Relaxed structures: InGaAlAs3

Films of InGaAlAs3 with (100) faces were cut to different thicknesses. Each has the bulk's composition, and bare surfaces. Indices refer to the conventional cell of the ordered crystal (Imm2). On the tetragonal axes of the simpler crystal in which Al and Ga aren't told apart, (100) is of the type {100}. The in-plane lattice was held at the bulk's, and all atoms relaxed.

The (100) surface of InGaAlAs3 (Imm2), 4.1 Å film, relaxed in PBEsol (VASP):
12
Lattice="17.4536 0 0 0 4.1083 0 0 0 15.0533" pbc="T T F"
As 13.162 0 6.169
As 1.699 0 6.311
As 7.627 0 6.251
Al 8.563 2.054 7.227
In 14.309 2.054 7.242
Ga 2.638 2.054 7.294
In 5.582 0 7.811
Ga 11.365 0 7.76
Al 17.29 0 7.826
As 10.425 2.054 8.742
As 16.354 2.054 8.802
As 4.435 2.054 8.884

The (100) surface of InGaAlAs3 (Imm2), 6.2 Å film, relaxed in PBEsol (VASP):
18
Lattice="17.4536 0 0 0 4.1083 0 0 0 17.1066" pbc="T T F"
As 7.422 0 6.189
As 1.441 0 6.323
As 12.857 0 6.268
In 14.312 2.054 6.844
Ga 2.636 2.054 6.945
Al 8.576 2.054 6.888
Al 0.306 0 8.553
In 6.154 0 8.553
Ga 11.84 0 8.553
As 4.491 2.054 8.553
As 10.386 2.054 8.553
As 16.328 2.054 8.553
Ga 2.636 2.054 10.162
Al 8.576 2.054 10.219
In 14.312 2.054 10.262
As 1.441 0 10.783
As 12.857 0 10.838
As 7.422 0 10.918
